Relaxed structures: Sc4PtNi2Ga

In Sc4PtNi2Ga, every Ga atom was replaced by Al, Ge, In or Sn. Each began in the structure of Sc4PtNi2Ga, and the atoms and the lattice relaxed within its symmetry.

Sc4PtNi2Ga (R-3m), relaxed in vdW-DF-cx (VASP):
{"group": "R-3m", "cell": {"a": 4.539, "c": 22.399}, "sites": [["Ga", "3b", 0, 0, 0.5], ["Ni", "6c", 0, 0, 0.2445], ["Pt", "3a", 0, 0, 0], ["Sc", "6c", 0, 0, 0.123], ["Sc", "6c", 0, 0, 0.3739]]}

Sc4PtNi2Ga (R-3m), relaxed in SCAN+rVV10 (VASP):
{"group": "R-3m", "cell": {"a": 4.537, "c": 22.434}, "sites": [["Ga", "3b", 0, 0, 0.5], ["Ni", "6c", 0, 0, 0.2437], ["Pt", "3a", 0, 0, 0], ["Sc", "6c", 0, 0, 0.1227], ["Sc", "6c", 0, 0, 0.3737]]}

Sc4PtNi2Ga (R-3m), relaxed in HSEsol (our DFT code):
{"group": "R-3m", "cell": {"a": 4.532, "c": 22.383}, "sites": [["Ga", "3b", 0, 0, 0.5], ["Ni", "6c", 0, 0, 0.2437], ["Pt", "3a", 0, 0, 0], ["Sc", "6c", 0, 0, 0.1227], ["Sc", "6c", 0, 0, 0.3737]]}

Sc4PtNi2Ga (R-3m), relaxed in vdW-DF2 (SIESTA):
{"group": "R-3m", "cell": {"a": 4.666, "c": 23.071}, "sites": [["Ga", "3b", 0, 0, 0.5], ["Ni", "6c", 0, 0, 0.2429], ["Pt", "3a", 0, 0, 0], ["Sc", "6c", 0, 0, 0.1229], ["Sc", "6c", 0, 0, 0.3742]]}

Sc4PtNi2Al (R-3m), relaxed in PBEsol (our DFT code):
{"group": "R-3m", "cell": {"a": 4.539, "c": 22.607}, "sites": [["Al", "3b", 0, 0, 0.5], ["Ni", "6c", 0, 0, 0.2393], ["Pt", "3a", 0, 0, 0], ["Sc", "6c", 0, 0, 0.1211], ["Sc", "6c", 0, 0, 0.3731]]}

Sc4PtNi2Al (R-3m), relaxed in r2SCAN+rVV10 (our DFT code):
{"group": "R-3m", "cell": {"a": 4.56, "c": 22.71}, "sites": [["Al", "3b", 0, 0, 0.5], ["Ni", "6c", 0, 0, 0.2391], ["Pt", "3a", 0, 0, 0], ["Sc", "6c", 0, 0, 0.121], ["Sc", "6c", 0, 0, 0.373]]}

Sc4PtNi2Ge (R-3m), unstable to distortion according to a learned potential, relaxed in PBEsol (our DFT code):
{"group": "R-3m", "cell": {"a": 4.528, "c": 22.288}, "sites": [["Ge", "3b", 0, 0, 0.5], ["Ni", "6c", 0, 0, 0.2467], ["Pt", "3a", 0, 0, 0], ["Sc", "6c", 0, 0, 0.1234], ["Sc", "6c", 0, 0, 0.3739]]}

Sc4PtNi2Ge (R-3m), unstable to distortion according to a learned potential, relaxed in r2SCAN+rVV10 (our DFT code):
{"group": "R-3m", "cell": {"a": 4.55, "c": 22.377}, "sites": [["Ge", "3b", 0, 0, 0.5], ["Ni", "6c", 0, 0, 0.2478], ["Pt", "3a", 0, 0, 0], ["Sc", "6c", 0, 0, 0.1235], ["Sc", "6c", 0, 0, 0.3738]]}

Sc4PtNi2In (R-3m), relaxed in PBEsol (our DFT code):
{"group": "R-3m", "cell": {"a": 4.61, "c": 22.754}, "sites": [["In", "3b", 0, 0, 0.5], ["Ni", "6c", 0, 0, 0.2422], ["Pt", "3a", 0, 0, 0], ["Sc", "6c", 0, 0, 0.1184], ["Sc", "6c", 0, 0, 0.3703]]}

Sc4PtNi2In (R-3m), relaxed in r2SCAN+rVV10 (our DFT code):
{"group": "R-3m", "cell": {"a": 4.632, "c": 22.859}, "sites": [["In", "3b", 0, 0, 0.5], ["Ni", "6c", 0, 0, 0.2419], ["Pt", "3a", 0, 0, 0], ["Sc", "6c", 0, 0, 0.1183], ["Sc", "6c", 0, 0, 0.3702]]}

Sc4PtNi2Sn (R-3m), unstable to distortion according to a learned potential, relaxed in PBEsol (our DFT code):
{"group": "R-3m", "cell": {"a": 4.606, "c": 22.778}, "sites": [["Ni", "6c", 0, 0, 0.2411], ["Pt", "3a", 0, 0, 0], ["Sc", "6c", 0, 0, 0.1182], ["Sc", "6c", 0, 0, 0.3701], ["Sn", "3b", 0, 0, 0.5]]}

Sc4PtNi2Sn (R-3m), unstable to distortion according to a learned potential, relaxed in vdW-DF-cx (VASP):
{"group": "R-3m", "cell": {"a": 4.616, "c": 22.811}, "sites": [["Ni", "6c", 0, 0, 0.2415], ["Pt", "3a", 0, 0, 0], ["Sc", "6c", 0, 0, 0.1183], ["Sc", "6c", 0, 0, 0.37], ["Sn", "3b", 0, 0, 0.5]]}

Sc4PtNi2Sn (R-3m), unstable to distortion according to a learned potential, relaxed in r2SCAN+rVV10 (our DFT code):
{"group": "R-3m", "cell": {"a": 4.63, "c": 22.87}, "sites": [["Ni", "6c", 0, 0, 0.2411], ["Pt", "3a", 0, 0, 0], ["Sc", "6c", 0, 0, 0.1181], ["Sc", "6c", 0, 0, 0.3699], ["Sn", "3b", 0, 0, 0.5]]}

Sc4PtNi2Sn (R-3m), unstable to distortion according to a learned potential, relaxed in HSE06 (our DFT code):
{"group": "R-3m", "cell": {"a": 4.648, "c": 23.055}, "sites": [["Ni", "6c", 0, 0, 0.239], ["Pt", "3a", 0, 0, 0], ["Sc", "6c", 0, 0, 0.1179], ["Sc", "6c", 0, 0, 0.3699], ["Sn", "3b", 0, 0, 0.5]]}

Sc4PtNi2Sn (R-3m), unstable to distortion according to a learned potential, relaxed in HSEsol (our DFT code):
{"group": "R-3m", "cell": {"a": 4.601, "c": 22.85}, "sites": [["Ni", "6c", 0, 0, 0.2387], ["Pt", "3a", 0, 0, 0], ["Sc", "6c", 0, 0, 0.118], ["Sc", "6c", 0, 0, 0.37], ["Sn", "3b", 0, 0, 0.5]]}

Sc4PtNi2Sn (R-3m), unstable to distortion according to a learned potential, relaxed in vdW-DF2 (SIESTA):
{"group": "R-3m", "cell": {"a": 4.754, "c": 23.471}, "sites": [["Ni", "6c", 0, 0, 0.243], ["Pt", "3a", 0, 0, 0], ["Sc", "6c", 0, 0, 0.1178], ["Sc", "6c", 0, 0, 0.3697], ["Sn", "3b", 0, 0, 0.5]]}

Sc4PtNi2Sn (R-3m), held on the lattice of Sc4PtNi2Ga, relaxed in r2SCAN (our DFT code):
{"group": "R-3m", "cell": {"a": 4.567, "c": 22.54}, "sites": [["Ni", "6c", 0, 0, 0.2411], ["Pt", "3a", 0, 0, 0], ["Sc", "6c", 0, 0, 0.1183], ["Sc", "6c", 0, 0, 0.3701], ["Sn", "3b", 0, 0, 0.5]]}

Sc4PtNi2Sn (R-3m), held on the lattice of Sc4PtNi2Ga, relaxed in PBEsol (our DFT code):
{"group": "R-3m", "cell": {"a": 4.532, "c": 22.358}, "sites": [["Ni", "6c", 0, 0, 0.2415], ["Pt", "3a", 0, 0, 0], ["Sc", "6c", 0, 0, 0.1185], ["Sc", "6c", 0, 0, 0.3702], ["Sn", "3b", 0, 0, 0.5]]}

Sc4PtNi2Sn (R-3m), held on the lattice of Sc4PtNi2Ga, relaxed in r2SCAN+rVV10 (our DFT code):
{"group": "R-3m", "cell": {"a": 4.552, "c": 22.453}, "sites": [["Ni", "6c", 0, 0, 0.2413], ["Pt", "3a", 0, 0, 0], ["Sc", "6c", 0, 0, 0.1184], ["Sc", "6c", 0, 0, 0.3701], ["Sn", "3b", 0, 0, 0.5]]}
